Relaxed structures: HfC

The crystal structure of HfC was changed from rocksalt to WC type, wurtzite or NiAs type. The composition was held, and the atoms and the lattice relaxed within each structure's symmetry.

HfC (P-6m2), unstable to distortion according to a learned potential, relaxed in PBEsol (VASP):
{"group": "P-6m2", "cell": {"a": 3.201, "c": 2.883}, "sites": [["C", "1d", "1/3", "2/3", 0.5], ["Hf", "1a", 0, 0, 0]]}

HfC (P63/mmc), started as wurtzite, relaxed in PBEsol (VASP):
{"group": "P6_3/mmc", "cell": {"a": 3.814, "c": 4.596}, "sites": [["C", "2c", "1/3", "2/3", 0.25], ["Hf", "2d", "1/3", "2/3", 0.75]]}

HfC (P63/mmc), started as wurtzite, relaxed in PBE (CP2K):
{"group": "P6_3/mmc", "cell": {"a": 3.842, "c": 4.628}, "sites": [["C", "2c", "1/3", "2/3", 0.25], ["Hf", "2d", "1/3", "2/3", 0.75]]}

HfC (P63/mmc), started as NiAs type, relaxed in PBEsol (VASP):
{"group": "P6_3/mmc", "cell": {"a": 3.231, "c": 5.714}, "sites": [["C", "2c", "1/3", "2/3", 0.25], ["Hf", "2a", 0, 0, 0]]}

HfC (P63/mmc), started as NiAs type, relaxed in r2SCAN (GPAW):
{"group": "P6_3/mmc", "cell": {"a": 3.265, "c": 5.743}, "sites": [["C", "2c", "1/3", "2/3", 0.25], ["Hf", "2a", 0, 0, 0]]}
